Relaxed structures: Zr2MnRh

In Zr2MnRh, every Mn atom was replaced by Cr, Fe or Co. Each began in the structure of Zr2MnRh, and the atoms and the lattice relaxed within its symmetry.

Zr2MnRh (Cmmm), relaxed in BEEF-vdW (VASP):
{"group": "Cmmm", "cell": {"a": 6.489, "b": 12.899, "c": 3.27}, "sites": [["Mn", "4j", 0, 0.3749, 0.5], ["Rh", "4j", 0, 0.1244, 0.5], ["Zr", "4e", 0.25, 0.25, 0], ["Zr", "4g", 0.2364, 0.5, 0]]}

Zr2CrRh (Cmmm), spin-polarized, relaxed in PBEsol (GPAW):
{"group": "Cmmm", "cell": {"a": 6.447, "b": 12.781, "c": 3.252}, "sites": [["Cr", "4j", 0, 0.3763, 0.5], ["Rh", "4j", 0, 0.1255, 0.5], ["Zr", "4e", 0.25, 0.25, 0], ["Zr", "4g", 0.2425, 0.5, 0]]}

Zr2CrRh (Cmmm), spin-polarized, relaxed in BEEF-vdW (VASP):
{"group": "Cmmm", "cell": {"a": 6.552, "b": 12.974, "c": 3.303}, "sites": [["Cr", "4j", 0, 0.3768, 0.5], ["Rh", "4j", 0, 0.126, 0.5], ["Zr", "4e", 0.25, 0.25, 0], ["Zr", "4g", 0.2423, 0.5, 0]]}

Zr2FeRh (Cmmm), spin-polarized, relaxed in PBEsol (GPAW):
{"group": "Cmmm", "cell": {"a": 6.408, "b": 12.735, "c": 3.217}, "sites": [["Fe", "4j", 0, 0.3743, 0.5], ["Rh", "4j", 0, 0.1237, 0.5], ["Zr", "4e", 0.25, 0.25, 0], ["Zr", "4g", 0.2376, 0.5, 0]]}

Zr2FeRh (Cmmm), spin-polarized, relaxed in BEEF-vdW (VASP):
{"group": "Cmmm", "cell": {"a": 6.518, "b": 12.944, "c": 3.264}, "sites": [["Fe", "4j", 0, 0.3743, 0.5], ["Rh", "4j", 0, 0.1237, 0.5], ["Zr", "4e", 0.25, 0.25, 0], ["Zr", "4g", 0.2372, 0.5, 0]]}

Zr2CoRh (Cmmm), relaxed in PBEsol (GPAW):
{"group": "Cmmm", "cell": {"a": 6.481, "b": 12.99, "c": 3.103}, "sites": [["Co", "4j", 0, 0.3597, 0.5], ["Rh", "4j", 0, 0.1183, 0.5], ["Zr", "4e", 0.25, 0.25, 0], ["Zr", "4g", 0.2298, 0.5, 0]]}

Zr2CoRh (Cmmm), relaxed in BEEF-vdW (VASP):
{"group": "Cmmm", "cell": {"a": 6.562, "b": 13.121, "c": 3.177}, "sites": [["Co", "4j", 0, 0.3635, 0.5], ["Rh", "4j", 0, 0.1193, 0.5], ["Zr", "4e", 0.25, 0.25, 0], ["Zr", "4g", 0.2324, 0.5, 0]]}
